Relaxed structures: YNi2B2C

One point defect at a time was put into YNi2B2C: C vacancy; Y vacancy. The perfect cell has 30 atoms. Its lattice was held, and the atoms relaxed.

A neutral C vacancy in YNi2B2C (I4/mmm), 30-atom cell, relaxed in r2SCAN (VASP):
{"group": "I4/m", "cell": {"a": 7.878, "c": 10.384}, "sites": [["B", "4e", 0, 0, 0.1591], ["B", "16i", 0.0981, 0.7011, 0.3566], ["C", "8h", 0.0968, 0.6984, 0.5], ["Ni", "4d", 0, 0.5, 0.25], ["Ni", "16i", 0.0998, 0.1993, 0.2462], ["Y", "2b", 0, 0, 0.5], ["Y", "8h", 0.1014, 0.7016, 0]]}

A neutral Y vacancy in YNi2B2C (I4/mmm), 30-atom cell, relaxed in r2SCAN (VASP):
{"group": "I4/m", "cell": {"a": 7.878, "c": 10.384}, "sites": [["B", "4e", 0, 0, 0.3565], ["B", "16i", 0.1013, 0.6972, 0.1424], ["C", "2b", 0, 0, 0.5], ["C", "8h", 0.102, 0.696, 0], ["Ni", "4d", 0, 0.5, 0.25], ["Ni", "16i", 0.0993, 0.1995, 0.2482], ["Y", "8h", 0.1102, 0.6973, 0.5]]}

A neutral Y vacancy in YNi2B2C (I4/mmm), 30-atom cell, relaxed in PBEsol (VASP):
{"group": "I4/m", "cell": {"a": 7.842, "c": 10.3}, "sites": [["B", "4e", 0, 0, 0.3554], ["B", "16i", 0.1014, 0.6975, 0.1436], ["C", "2b", 0, 0, 0.5], ["C", "8h", 0.1019, 0.6962, 0], ["Ni", "4d", 0, 0.5, 0.25], ["Ni", "16i", 0.0993, 0.1995, 0.2482], ["Y", "8h", 0.1093, 0.6977, 0.5]]}
